Computed properties of PdCo5 (P-6m2)

This crystal was derived from PdNi5 (P-6m2; itself made from Ni by substitution) by replacing Ni by Co.

How was it computed?
The geometry is from PBE (VASP, 450 eV cutoff) under symmetry constraints. Single-point runs followed with r2SCAN (VASP). Values from the machine-learned potential SevenNet-l3i5 follow a separate relaxation.

Computing times, on virtual CPUs of a shared server
Method | k-points | One run
PBE (VASP) | 17×17×3 | 2.6 min on 2 CPUs
r2SCAN (VASP) | 17×17×3 | 13 min on 4 CPUs
SevenNet-l3i5 | n/a | under 1 s on 1 CPU
One run is the wall time to compute the 6-atom cell from scratch, at fixed geometry with those k-points, plus any analysis of its bands, orbitals and charges, which differs between methods.

The density of states is a broadened average over interpolated bands, and can be 20% or more from the value at the Fermi level itself. The spins were started parallel, and another order may lie lower.

Where are the atoms?
data_PdCo5
_symmetry_space_group_name_H-M 'P-6m2'
_symmetry_Int_Tables_number 187
_cell_length_a 2.57
_cell_length_b 2.57
_cell_length_c 12.301
_cell_angle_alpha 90
_cell_angle_beta 90
_cell_angle_gamma 120
loop_
_atom_site_label
_atom_site_fract_x
_atom_site_fract_y
_atom_site_fract_z
Co1 0.3333 0.6667 0
Co2 0.6667 0.3333 0.1614
Co3 0.3333 0.6667 0.3193
Pd1 0.6667 0.3333 0.5

What is known of its stability?
At 0 K, SevenNet-l3i5 finds no imaginary vibration at the zone centre. In PBE it is unstable against its elements.

What does the calculation predict?
Property | PBE | SevenNet-l3i5 | r2SCAN
Formation energy (eV/atom) | 0.061 | 0.015 | n/a
Spin moment per atom (μB) | 1.44 | n/a | 1.55
Volume per atom (Å³) | 11.73 | 11.81 | n/a
Bulk modulus (GPa) | n/a | 209 | n/a
Density of states at E_F (states/eV per atom) | 0.94 | n/a | 0.84

It has no band gap in PBE, and the states at the Fermi level are mainly Co d.